Relaxed structures: HfTi2Zn3

One point defect at a time was put into HfTi2Zn3: Zn-on-Ti antisite; Hf-on-Ti antisite; Zn vacancy (next to 8 Ti and 6 Zn). The perfect cell has 24 atoms. Its lattice was held, and the atoms relaxed.

HfTi2Zn3 (P4/mmm), relaxed in GAM (VASP):
{"group": "P4/mmm", "cell": {"a": 3.218, "c": 9.661}, "sites": [["Hf", "1a", 0, 0, 0], ["Ti", "2g", 0, 0, 0.3398], ["Zn", "1d", 0.5, 0.5, 0.5], ["Zn", "2h", 0.5, 0.5, 0.1818]]}

HfTi2Zn3 (P4/mmm), relaxed in r2SCAN+SOC (our DFT code):
{"group": "P4/mmm", "cell": {"a": 3.173, "c": 9.535}, "sites": [["Hf", "1a", 0, 0, 0], ["Ti", "2g", 0, 0, 0.3401], ["Zn", "1d", 0.5, 0.5, 0.5], ["Zn", "2h", 0.5, 0.5, 0.1824]]}

A neutral Zn-on-Ti antisite in HfTi2Zn3 (P4/mmm), 24-atom cell, relaxed in r2SCAN (our DFT code):
{"group": "I4mm", "cell": {"a": 6.347, "c": 19.078}, "sites": [["Hf", "2a", 0, 0, 0.0018], ["Hf", "2a", 0, 0, 0.5027], ["Hf", "4b", 0, 0.5, 0.4999], ["Ti", "2a", 0, 0, 0.3306], ["Ti", "2a", 0, 0, 0.6707], ["Ti", "2a", 0, 0, 0.8259], ["Ti", "4b", 0, 0.5, 0.1701], ["Ti", "4b", 0, 0.5, 0.3295], ["Zn", "2a", 0, 0, 0.1698], ["Zn", "8c", 0.2413, 0.2413, 0.2481], ["Zn", "8c", 0.2433, 0.2433, 0.0932], ["Zn", "8c", 0.2483, 0.2483, 0.9086]]}

A neutral Zn-on-Ti antisite in HfTi2Zn3 (P4/mmm), 24-atom cell, relaxed in PBEsol (our DFT code):
{"group": "I4mm", "cell": {"a": 6.304, "c": 18.94}, "sites": [["Hf", "2a", 0, 0, 0.0021], ["Hf", "2a", 0, 0, 0.5026], ["Hf", "4b", 0, 0.5, 0.4996], ["Ti", "2a", 0, 0, 0.3315], ["Ti", "2a", 0, 0, 0.6713], ["Ti", "2a", 0, 0, 0.8251], ["Ti", "4b", 0, 0.5, 0.1702], ["Ti", "4b", 0, 0.5, 0.3295], ["Zn", "2a", 0, 0, 0.1693], ["Zn", "8c", 0.2399, 0.2399, 0.2481], ["Zn", "8c", 0.244, 0.244, 0.0935], ["Zn", "8c", 0.2471, 0.2471, 0.9083]]}

A neutral Zn-on-Ti antisite in HfTi2Zn3 (P4/mmm), 24-atom cell, relaxed in GAM (VASP):
{"group": "I4mm", "cell": {"a": 6.435, "c": 19.323}, "sites": [["Hf", "2a", 0, 0, 0.0012], ["Hf", "2a", 0, 0, 0.5019], ["Hf", "4b", 0, 0.5, 0.4998], ["Ti", "2a", 0, 0, 0.3306], ["Ti", "2a", 0, 0, 0.6698], ["Ti", "2a", 0, 0, 0.8275], ["Ti", "4b", 0, 0.5, 0.1698], ["Ti", "4b", 0, 0.5, 0.3302], ["Zn", "2a", 0, 0, 0.1699], ["Zn", "8c", 0.2438, 0.2438, 0.2487], ["Zn", "8c", 0.2445, 0.2445, 0.0922], ["Zn", "8c", 0.249, 0.249, 0.9091]]}

A neutral Zn-on-Ti antisite in HfTi2Zn3 (P4/mmm), 24-atom cell, relaxed in r2SCAN+SOC (our DFT code):
{"group": "I4mm", "cell": {"a": 6.346, "c": 19.07}, "sites": [["Hf", "2a", 0, 0, 0.0016], ["Hf", "2a", 0, 0, 0.5027], ["Hf", "4b", 0, 0.5, 0.4999], ["Ti", "2a", 0, 0, 0.3306], ["Ti", "2a", 0, 0, 0.6705], ["Ti", "2a", 0, 0, 0.826], ["Ti", "4b", 0, 0.5, 0.1701], ["Ti", "4b", 0, 0.5, 0.3296], ["Zn", "2a", 0, 0, 0.1699], ["Zn", "8c", 0.2413, 0.2413, 0.248], ["Zn", "8c", 0.2431, 0.2431, 0.0931], ["Zn", "8c", 0.2485, 0.2485, 0.9088]]}

A neutral Hf-on-Ti antisite in HfTi2Zn3 (P4/mmm), 24-atom cell, relaxed in r2SCAN (our DFT code):
{"group": "I4mm", "cell": {"a": 6.347, "c": 19.078}, "sites": [["Hf", "2a", 0, 0, 0.0002], ["Hf", "2a", 0, 0, 0.1694], ["Hf", "2a", 0, 0, 0.4972], ["Hf", "4b", 0, 0.5, 0.4996], ["Ti", "2a", 0, 0, 0.3302], ["Ti", "2a", 0, 0, 0.6706], ["Ti", "2a", 0, 0, 0.8323], ["Ti", "4b", 0, 0.5, 0.17], ["Ti", "4b", 0, 0.5, 0.3304], ["Zn", "8c", 0.2427, 0.2427, 0.5893], ["Zn", "8c", 0.2447, 0.2447, 0.7521], ["Zn", "8c", 0.2495, 0.2495, 0.9086]]}

A neutral Hf-on-Ti antisite in HfTi2Zn3 (P4/mmm), 24-atom cell, relaxed in PBEsol (our DFT code):
{"group": "I4mm", "cell": {"a": 6.304, "c": 18.94}, "sites": [["Hf", "2a", 0, 0, 0.0004], ["Hf", "2a", 0, 0, 0.1693], ["Hf", "2a", 0, 0, 0.4971], ["Hf", "4b", 0, 0.5, 0.4995], ["Ti", "2a", 0, 0, 0.33], ["Ti", "2a", 0, 0, 0.6708], ["Ti", "2a", 0, 0, 0.8324], ["Ti", "4b", 0, 0.5, 0.1701], ["Ti", "4b", 0, 0.5, 0.3304], ["Zn", "8c", 0.2423, 0.2423, 0.5896], ["Zn", "8c", 0.2446, 0.2446, 0.7521], ["Zn", "8c", 0.2496, 0.2496, 0.9084]]}

A neutral Hf-on-Ti antisite in HfTi2Zn3 (P4/mmm), 24-atom cell, relaxed in GAM (VASP):
{"group": "I4mm", "cell": {"a": 6.435, "c": 19.323}, "sites": [["Hf", "2a", 0, 0, 0.0004], ["Hf", "2a", 0, 0, 0.1693], ["Hf", "2a", 0, 0, 0.4973], ["Hf", "4b", 0, 0.5, 0.4995], ["Ti", "2a", 0, 0, 0.3302], ["Ti", "2a", 0, 0, 0.6704], ["Ti", "2a", 0, 0, 0.8324], ["Ti", "4b", 0, 0.5, 0.1698], ["Ti", "4b", 0, 0.5, 0.3306], ["Zn", "8c", 0.2431, 0.2431, 0.5891], ["Zn", "8c", 0.2449, 0.2449, 0.7519], ["Zn", "8c", 0.2495, 0.2495, 0.9091]]}

A neutral Hf-on-Ti antisite in HfTi2Zn3 (P4/mmm), 24-atom cell, relaxed in r2SCAN+SOC (our DFT code):
{"group": "I4mm", "cell": {"a": 6.346, "c": 19.07}, "sites": [["Hf", "2a", 0, 0, 0.0002], ["Hf", "2a", 0, 0, 0.1694], ["Hf", "2a", 0, 0, 0.4973], ["Hf", "4b", 0, 0.5, 0.4995], ["Ti", "2a", 0, 0, 0.3302], ["Ti", "2a", 0, 0, 0.6705], ["Ti", "2a", 0, 0, 0.8323], ["Ti", "4b", 0, 0.5, 0.17], ["Ti", "4b", 0, 0.5, 0.3305], ["Zn", "8c", 0.243, 0.243, 0.5892], ["Zn", "8c", 0.2447, 0.2447, 0.752], ["Zn", "8c", 0.2495, 0.2495, 0.9088]]}

A neutral Zn vacancy (next to 8 Ti and 6 Zn) in HfTi2Zn3 (P4/mmm), 24-atom cell, relaxed in r2SCAN (our DFT code):
{"group": "I4/mmm", "cell": {"a": 6.347, "c": 19.078}, "sites": [["Hf", "8f", 0.25, 0.25, 0.25], ["Ti", "16m", 0.2391, 0.2391, 0.4228], ["Zn", "2a", 0, 0, 0], ["Zn", "4c", 0, 0.5, 0], ["Zn", "4e", 0, 0, 0.1541], ["Zn", "4e", 0, 0, 0.3398], ["Zn", "8g", 0, 0.5, 0.1573]]}

A neutral Zn vacancy (next to 8 Ti and 6 Zn) in HfTi2Zn3 (P4/mmm), 24-atom cell, relaxed in PBEsol (our DFT code):
{"group": "I4/mmm", "cell": {"a": 6.304, "c": 18.94}, "sites": [["Hf", "8f", 0.25, 0.25, 0.25], ["Ti", "16m", 0.238, 0.238, 0.4232], ["Zn", "2a", 0, 0, 0], ["Zn", "4c", 0, 0.5, 0], ["Zn", "4e", 0, 0, 0.1531], ["Zn", "4e", 0, 0, 0.3395], ["Zn", "8g", 0, 0.5, 0.1569]]}

A neutral Zn vacancy (next to 8 Ti and 6 Zn) in HfTi2Zn3 (P4/mmm), 24-atom cell, relaxed in GAM (VASP):
{"group": "I4/mmm", "cell": {"a": 6.435, "c": 19.323}, "sites": [["Hf", "8f", 0.25, 0.25, 0.25], ["Ti", "16m", 0.2332, 0.2332, 0.4241], ["Zn", "2a", 0, 0, 0], ["Zn", "4c", 0, 0.5, 0], ["Zn", "4e", 0, 0, 0.1521], ["Zn", "4e", 0, 0, 0.3359], ["Zn", "8g", 0, 0.5, 0.1571]]}

A neutral Zn vacancy (next to 8 Ti and 6 Zn) in HfTi2Zn3 (P4/mmm), 24-atom cell, relaxed in r2SCAN+SOC (our DFT code):
{"group": "I4/mmm", "cell": {"a": 6.346, "c": 19.07}, "sites": [["Hf", "8f", 0.25, 0.25, 0.25], ["Ti", "16m", 0.2392, 0.2392, 0.4228], ["Zn", "2a", 0, 0, 0], ["Zn", "4c", 0, 0.5, 0], ["Zn", "4e", 0, 0, 0.1542], ["Zn", "4e", 0, 0, 0.3397], ["Zn", "8g", 0, 0.5, 0.1575]]}
